Relaxed structures: ScIn4GaN6

In ScIn4GaN6, one N atom in 18 (site 5 of 6) was replaced by C, O or S. All runs used one cell of 36 atoms, in which the atoms and the lattice relaxed.

ScIn4GaN6 (Cm), relaxed in r2SCAN:
{"group": "Cm", "cell": {"a": 12.699, "b": 3.472, "c": 8.235, "beta": 104.62}, "sites": [["Ga", "2a", 0.388, 0.5, 0.7768], ["In", "2a", 0.0534, 0.5, 0.1054], ["In", "2a", 0.1088, 0.5, 0.7264], ["In", "2a", 0.2267, 0, 0.4499], ["In", "2a", 0.4438, 0.5, 0.3918], ["N", "2a", 0.0063, 0, 0.6605], ["N", "2a", 0.0725, 0, 0.2653], ["N", "2a", 0.1875, 0.5, 0.9885], ["N", "2a", 0.2461, 0.5, 0.6106], ["N", "2a", 0.3474, 0, 0.3071], ["N", "2a", 0.4005, 0, 0.9091], ["Sc", "2a", 0.279, 0, 0.0486]]}

ScIn4GaN6 (Cm), relaxed in PBEsol:
{"group": "Cm", "cell": {"a": 12.671, "b": 3.462, "c": 8.215, "beta": 104.7}, "sites": [["Ga", "2a", 0.388, 0.5, 0.7774], ["In", "2a", 0.0536, 0.5, 0.1052], ["In", "2a", 0.109, 0.5, 0.7263], ["In", "2a", 0.2266, 0, 0.4497], ["In", "2a", 0.4438, 0.5, 0.3916], ["N", "2a", 0.0064, 0, 0.6605], ["N", "2a", 0.0724, 0, 0.2652], ["N", "2a", 0.1879, 0.5, 0.9889], ["N", "2a", 0.2459, 0.5, 0.6105], ["N", "2a", 0.347, 0, 0.3066], ["N", "2a", 0.4003, 0, 0.9097], ["Sc", "2a", 0.2791, 0, 0.0485]]}

ScIn4GaN6 (Cm), relaxed in r2SCAN+rVV10:
{"group": "Cm", "cell": {"a": 12.666, "b": 3.463, "c": 8.214, "beta": 104.61}, "sites": [["Ga", "2a", 0.388, 0.5, 0.777], ["In", "2a", 0.0533, 0.5, 0.1054], ["In", "2a", 0.1088, 0.5, 0.7262], ["In", "2a", 0.2267, 0, 0.4499], ["In", "2a", 0.4439, 0.5, 0.3919], ["N", "2a", 0.0063, 0, 0.6605], ["N", "2a", 0.0726, 0, 0.2654], ["N", "2a", 0.1874, 0.5, 0.9885], ["N", "2a", 0.2462, 0.5, 0.6107], ["N", "2a", 0.3474, 0, 0.307], ["N", "2a", 0.4005, 0, 0.9089], ["Sc", "2a", 0.279, 0, 0.0486]]}

C substituting for N (site 5 of 6) in ScIn4GaN6 (Cm), 1 in 18, spin-polarized, relaxed in r2SCAN:
36
Lattice="6.3387 -5.2333 0.0247 6.3387 5.2333 0.0247 -2.0589 0 7.9845" pbc="T T T"
Sc 9.767 -1.744 0.449
Sc 3.432 -0.001 0.406
Sc 9.77 1.746 0.43
In 6.789 -3.49 0.873
In 6.789 0.001 0.873
In 6.801 3.489 0.918
N 6.723 -1.744 2.142
N 0.381 0.014 2.136
N 6.719 1.731 2.161
N 3.78 -3.485 2.465
N 3.78 -0.004 2.465
N 3.771 3.489 2.473
In 4.824 -1.744 3.15
In 11.153 0.004 3.177
In 4.815 1.74 3.152
In 8.278 -1.744 3.643
In 1.944 -0.009 3.603
In 8.283 1.753 3.627
N 1.856 -1.744 4.889
N 8.191 0.02 4.891
N 1.852 1.724 4.866
N 5.063 -1.744 5.293
N -1.281 0.011 5.27
N 5.058 1.733 5.295
In 6.219 -3.485 5.833
In 6.219 -0.004 5.833
In 6.205 3.489 5.841
Ga 3.312 -1.744 6.222
Ga 9.632 0.056 6.232
Ga 3.293 1.689 6.208
C 3.314 3.489 7.211
N 3.202 -3.46 7.276
N 3.202 -0.029 7.276
N 0.347 -1.744 7.909
N 6.687 -0.012 7.929
N 0.348 1.757 7.904

C substituting for N (site 5 of 6) in ScIn4GaN6 (Cm), 1 in 18, spin-polarized, relaxed in PBEsol:
36
Lattice="6.3241 -5.2175 0.0234 6.3241 5.2175 0.0234 -2.0557 0 7.9586" pbc="T T T"
Sc 9.755 -1.739 0.435
Sc 3.426 0 0.404
Sc 9.75 1.739 0.428
In 6.777 -3.479 0.868
In 6.777 0.001 0.868
In 6.786 3.478 0.905
N 6.705 -1.739 2.134
N 0.379 0.012 2.128
N 6.703 1.727 2.151
N 3.768 -3.475 2.454
N 3.768 -0.003 2.454
N 3.758 3.478 2.457
In 4.811 -1.739 3.137
In 4.802 1.737 3.137
In 11.126 0.002 3.16
In 8.258 -1.739 3.627
In 1.938 -0.009 3.59
In 8.262 1.748 3.613
N 1.844 1.72 4.85
N 1.848 -1.739 4.873
N 8.168 0.019 4.873
N 5.049 -1.739 5.277
N -1.28 0.011 5.252
N 5.045 1.729 5.276
In 6.205 -3.474 5.813
In 6.205 -0.004 5.813
In 6.189 3.478 5.823
Ga 3.3 -1.739 6.206
Ga 9.604 0.053 6.219
Ga 3.28 1.687 6.196
C 3.311 3.478 7.187
N 3.19 -3.451 7.258
N 3.19 -0.028 7.258
N 0.354 -1.739 7.887
N 6.676 -0.012 7.903
N 0.352 1.751 7.88

C substituting for N (site 5 of 6) in ScIn4GaN6 (Cm), 1 in 18, spin-polarized, relaxed in r2SCAN+rVV10:
36
Lattice="6.3204 -5.2201 0.026 6.3204 5.2201 0.026 -2.0512 0 7.9637" pbc="T T T"
Sc 9.741 -1.74 0.449
Sc 3.421 -0.001 0.405
Sc 9.742 1.741 0.431
In 6.769 -3.481 0.872
In 6.769 0.001 0.872
In 6.78 3.48 0.917
N 6.706 -1.74 2.138
N 0.381 0.014 2.131
N 6.701 1.726 2.157
N 3.771 -3.476 2.458
N 3.771 -0.004 2.458
N 3.761 3.48 2.468
In 4.812 -1.74 3.143
In 4.801 1.736 3.147
In 11.122 0.004 3.173
In 8.255 -1.74 3.637
In 1.94 -0.009 3.594
In 8.26 1.749 3.62
N 1.852 -1.74 4.877
N 8.168 0.02 4.88
N 1.848 1.72 4.854
N 5.049 -1.74 5.281
N -1.276 0.011 5.257
N 5.044 1.729 5.283
In 6.203 -3.476 5.819
In 6.203 -0.004 5.819
In 6.188 3.48 5.827
Ga 3.303 -1.74 6.207
Ga 9.604 0.056 6.22
Ga 3.284 1.684 6.194
C 3.306 3.48 7.192
N 3.195 -3.451 7.257
N 3.195 -0.029 7.257
N 0.347 -1.74 7.889
N 6.669 -0.012 7.91
N 0.349 1.752 7.884

O substituting for N (site 5 of 6) in ScIn4GaN6 (Cm), 1 in 18, relaxed in r2SCAN:
36
Lattice="6.3733 -5.2334 0.0004 6.3733 5.2334 0.0004 -2.1008 0 7.9685" pbc="T T T"
Sc 9.843 -1.744 0.381
Sc 3.451 0.001 0.392
Sc 9.824 1.743 0.392
In 6.847 -3.476 0.846
In 6.847 -0.013 0.846
In 6.884 3.489 0.895
N 6.74 -1.744 2.122
N 0.35 0.01 2.105
N 6.723 1.735 2.105
N 3.773 -3.486 2.448
N 3.773 -0.003 2.448
N 3.79 3.489 2.429
In 4.833 -1.744 3.12
In 11.198 0.005 3.118
In 4.825 1.739 3.118
In 8.327 -1.744 3.58
In 1.934 -0.002 3.58
In 8.307 1.747 3.58
N 1.847 -1.744 4.865
N 8.231 -0.006 4.874
N 1.857 1.75 4.874
N 5.058 -1.744 5.272
N -1.319 -0.001 5.281
N 5.054 1.745 5.281
In 6.237 -3.482 5.785
In 6.237 -0.007 5.785
In 6.235 3.489 5.779
Ga 9.69 0.122 6.142
Ga 3.317 1.623 6.142
Ga 3.308 -1.744 6.186
N 3.19 -3.477 7.257
N 3.19 -0.012 7.257
O 3.19 3.489 7.264
N 0.305 -1.744 7.874
N 6.707 -0.013 7.881
N 0.334 1.758 7.88

O substituting for N (site 5 of 6) in ScIn4GaN6 (Cm), 1 in 18, relaxed in PBEsol:
36
Lattice="6.3591 -5.2175 -0.004 6.3591 5.2175 -0.004 -2.1016 0 7.9463" pbc="T T T"
Sc 9.825 -1.739 0.37
Sc 3.445 0.001 0.387
Sc 9.804 1.738 0.383
In 6.834 -3.465 0.837
In 6.834 -0.013 0.837
In 6.874 3.478 0.888
N 6.721 -1.739 2.11
N 0.345 0.011 2.099
N 6.704 1.728 2.095
N 3.758 -3.476 2.434
N 3.758 -0.003 2.434
N 3.775 3.478 2.414
In 4.819 -1.739 3.106
In 11.17 0.005 3.1
In 4.81 1.734 3.104
In 8.306 -1.739 3.561
In 1.927 -0.002 3.567
In 8.286 1.741 3.563
N 1.837 -1.739 4.848
N 8.205 -0.007 4.852
N 1.846 1.746 4.856
N 5.044 -1.739 5.253
N -1.318 -0.001 5.265
N 5.041 1.74 5.261
In 6.221 -3.472 5.764
In 6.221 -0.007 5.764
In 6.22 3.478 5.757
Ga 9.664 0.118 6.122
Ga 3.305 1.621 6.126
Ga 3.296 -1.739 6.17
N 3.174 -3.466 7.239
N 3.174 -0.012 7.239
O 3.174 3.478 7.24
N 0.306 -1.739 7.853
N 6.691 -0.014 7.856
N 0.332 1.753 7.86

O substituting for N (site 5 of 6) in ScIn4GaN6 (Cm), 1 in 18, relaxed in r2SCAN+rVV10:
36
Lattice="6.3572 -5.2183 0.001 6.3572 5.2183 0.001 -2.0947 0 7.9463" pbc="T T T"
Sc 9.819 -1.739 0.378
Sc 3.442 0.001 0.391
Sc 9.799 1.738 0.392
In 6.829 -3.466 0.844
In 6.829 -0.013 0.844
In 6.865 3.479 0.891
N 6.723 -1.739 2.117
N 0.349 0.01 2.1
N 6.706 1.73 2.101
N 3.763 -3.476 2.442
N 3.763 -0.002 2.442
N 3.781 3.479 2.42
In 4.82 -1.739 3.114
In 11.17 0.005 3.112
In 4.813 1.734 3.111
In 8.307 -1.739 3.57
In 1.929 -0.001 3.571
In 8.286 1.741 3.572
N 1.844 -1.739 4.852
N 8.21 -0.007 4.862
N 1.853 1.747 4.861
N 5.045 -1.739 5.259
N -1.316 -0.002 5.267
N 5.042 1.741 5.268
In 6.221 -3.472 5.768
In 6.221 -0.007 5.768
In 6.221 3.479 5.762
Ga 9.666 0.116 6.129
Ga 3.309 1.623 6.128
Ga 3.3 -1.739 6.172
N 3.183 -3.468 7.237
N 3.183 -0.011 7.237
O 3.185 3.479 7.237
N 0.305 -1.739 7.852
N 6.69 -0.014 7.859
N 0.333 1.753 7.858

S substituting for N (site 5 of 6) in ScIn4GaN6 (Cm), 1 in 18, relaxed in r2SCAN:
36
Lattice="6.3884 -5.2926 0.0106 6.3884 5.2926 0.0106 -2.0929 0 8.0607" pbc="T T T"
Sc 3.467 0.002 0.38
Sc 9.856 1.763 0.39
Sc 9.405 -1.764 0.697
In 6.785 -3.572 0.858
In 6.785 0.043 0.858
In 7.042 3.528 1.052
N 6.875 -1.764 2.087
N 0.377 0.018 2.168
N 6.765 1.746 2.178
N 3.841 -3.513 2.45
N 3.841 -0.015 2.45
N 3.78 3.528 2.594
In 4.921 -1.764 3.132
In 11.242 0.006 3.173
In 4.853 1.758 3.162
In 1.984 -0.021 3.604
In 8.372 1.785 3.615
In 8.333 -1.764 3.737
N 1.871 -1.764 4.904
N 8.263 0.055 4.912
N 1.875 1.709 4.901
N 5.128 -1.764 5.307
N -1.275 0.034 5.309
N 5.114 1.73 5.32
In 6.293 -3.52 5.875
In 6.293 -0.009 5.875
In 6.252 3.528 5.854
Ga 9.75 0.271 6.133
Ga 3.362 1.493 6.122
Ga 3.349 -1.764 6.224
N 3.199 -3.465 7.302
N 3.199 -0.064 7.302
S 3.111 3.528 7.406
N 0.366 -1.764 7.952
N 6.657 0.051 7.996
N 0.269 1.713 7.985

S substituting for N (site 5 of 6) in ScIn4GaN6 (Cm), 1 in 18, relaxed in PBEsol:
36
Lattice="6.37 -5.2763 0.0073 6.37 5.2763 0.0073 -2.091 0 8.0377" pbc="T T T"
Sc 3.46 0.001 0.378
Sc 9.83 1.758 0.385
Sc 9.365 -1.759 0.696
In 6.767 -3.562 0.849
In 6.767 0.045 0.849
In 7.02 3.518 1.037
N 6.856 -1.759 2.074
N 0.374 0.017 2.159
N 6.744 1.741 2.166
N 3.828 -3.502 2.438
N 3.828 -0.016 2.438
N 3.77 3.518 2.581
In 4.908 -1.759 3.119
In 4.839 1.752 3.15
In 11.209 0.006 3.157
In 1.978 -0.021 3.59
In 8.348 1.78 3.597
In 8.308 -1.759 3.72
N 1.861 -1.759 4.887
N 8.234 0.054 4.89
N 1.864 1.705 4.883
N 5.113 -1.759 5.289
N -1.271 0.031 5.295
N 5.099 1.728 5.302
In 6.235 3.518 5.834
In 6.275 -3.51 5.854
In 6.275 -0.008 5.854
Ga 9.718 0.265 6.114
Ga 3.348 1.494 6.107
Ga 3.336 -1.759 6.207
N 3.181 -3.454 7.284
N 3.181 -0.064 7.284
S 3.08 3.518 7.387
N 0.367 -1.759 7.931
N 6.64 0.053 7.97
N 0.27 1.705 7.963

S substituting for N (site 5 of 6) in ScIn4GaN6 (Cm), 1 in 18, relaxed in r2SCAN+rVV10:
36
Lattice="6.3669 -5.2794 0.0142 6.3669 5.2794 0.0142 -2.0812 0 8.0395" pbc="T T T"
Sc 3.455 0.001 0.38
Sc 9.822 1.759 0.394
Sc 9.351 -1.76 0.713
In 6.757 -3.567 0.857
In 6.757 0.048 0.857
In 7.015 3.52 1.051
N 6.868 -1.76 2.078
N 0.379 0.018 2.164
N 6.746 1.742 2.178
N 3.836 -3.503 2.444
N 3.836 -0.017 2.444
N 3.773 3.52 2.593
In 4.916 -1.76 3.124
In 11.207 0.006 3.174
In 4.84 1.754 3.16
In 1.983 -0.022 3.595
In 8.35 1.782 3.609
In 8.308 -1.76 3.738
N 1.87 -1.76 4.892
N 8.239 0.057 4.903
N 1.872 1.703 4.889
N 5.117 -1.76 5.294
N -1.267 0.032 5.297
N 5.1 1.728 5.311
In 6.236 3.52 5.841
In 6.276 -3.512 5.863
In 6.276 -0.008 5.863
Ga 9.719 0.267 6.126
Ga 3.352 1.493 6.112
Ga 3.342 -1.76 6.209
N 3.192 -3.455 7.283
N 3.192 -0.065 7.283
S 3.091 3.52 7.394
N 0.368 -1.76 7.931
N 6.637 0.054 7.978
N 0.271 1.706 7.964
